Computed properties of RuCoVSi6 (I4mm)

This crystal was modelled from RuCoNiSi6 (I4mm; itself made from CoSi2 by substitution) by replacing Ni by V.

How was it computed?
VASP relaxed the cell in PBE, with PBE PAW potentials (Si, V_sv, Co, Ru_pv), a 500 eV cutoff, Gaussian smearing of 0.1 eV. A copy was also relaxed with the machine-learned potential MACE-MPA-0.

Computing times, on virtual CPUs of a shared server
Method | k-points | One run
PBE (VASP) | 8×8×8 | 3.3 min on 1 CPU
MACE-MPA-0 | n/a | under 1 s on 1 CPU
One run is the wall time to compute the 9-atom cell from scratch, at fixed geometry with those k-points, plus any analysis of its bands, orbitals and charges, which differs between methods.

The cell's proportions changed by 28% as it relaxed. A machine-learned potential finds that this structure, once disturbed, distorts and gains at least 32 meV per atom. The density of states is a broadened average over interpolated bands, and can be 20% or more from the value at the Fermi level itself. The properties listed below are for a state with no moment on Co.

What does the calculation predict?
Formation energy (eV/atom): PBE gives −0.299, MACE-MPA-0 gives −0.274
Volume per atom (Å³): PBE gives 14.23, MACE-MPA-0 gives 14.17
Bulk modulus (GPa): MACE-MPA-0 gives 149
Density of states at E_F (states/eV per atom): PBE gives 0.41

It has no band gap in PBE.

What is known of its stability?
At 0 K, MACE-MPA-0 finds it unstable, with imaginary vibration in a supercell of 36 atoms (down to 140i cm⁻¹).

Where are the atoms?
The crystal is tetragonal (I4mm). Its primitive cell in POSCAR format:
RuCoVSi6
1.0
0 -3.5632 0
-3.5632 0 0
1.7816 -1.7816 -10.0888
Si Co V Ru
6 1 1 1
Direct
0.7516 0.7484 0.4967
0.9257 0.5743 0.1486
0.0721 0.4279 0.8557
0.2516 0.2484 0.4967
0.4257 0.0743 0.1486
0.5721 0.9279 0.8557
0.9975 0.0025 0.0049
0.6633 0.3367 0.6735
0.3403 0.6597 0.3195